Crystal record: CdTiBi2 (P3m1)

This crystal was built from HgTiAs2 (P3m1; itself made from InN by substitution) by replacing As by Bi, then replacing Hg by Cd.

Method
PBE+D3(BJ): plane-wave DFT (VASP), gave the structure
HSEsol: hybrid DFT (VASP), at the PBE+D3(BJ) geometry

Computing times, on virtual CPUs of a shared server
Method | k-points | One run
PBE+D3(BJ) (VASP) | 10×10×6 | 92 s on 1 CPU
MS2 (VASP) | 10×10×6 | 5.8 min on 1 CPU
HSEsol (VASP) | 6×6×3 | 8 min on 4 CPUs
One run is the wall time to compute the 4-atom cell from scratch, at fixed geometry with those k-points, plus any analysis of its bands, orbitals and charges, which differs between methods.

A machine-learned potential finds that this structure, once disturbed, distorts and gains at least 187 meV per atom. Spin-orbit coupling is left out of the properties listed below, though the crystal holds Bi.

Structure
Trigonal, P3m1 (No. 156), with a = 4.568 Å, c = 6.476 Å
Ti 1a (0, 0, 0.824)
Bi 1b (1/3, 2/3, 0.000), 1a (0, 0, 0.376)
Cd 1b (1/3, 2/3, 0.561)

Properties
Property | Method and value
Band gap (eV) | PBE+D3(BJ) gives 0.16, HSEsol gives 0.50
Formation energy (eV/atom) | PBE+D3(BJ) gives 0.248
Volume per atom (Å³) | PBE+D3(BJ) gives 29.26
Highest TO phonon at Γ (cm⁻¹) | PBE+D3(BJ) gives 190

Local-orbital vdW-DF in the program SIESTA disagrees on the volume per atom, giving 34.53 Å³.

Stability
At 0 K, PBE+D3(BJ) finds no imaginary vibration at the zone centre. In PBE+D3(BJ) it is unstable against its elements.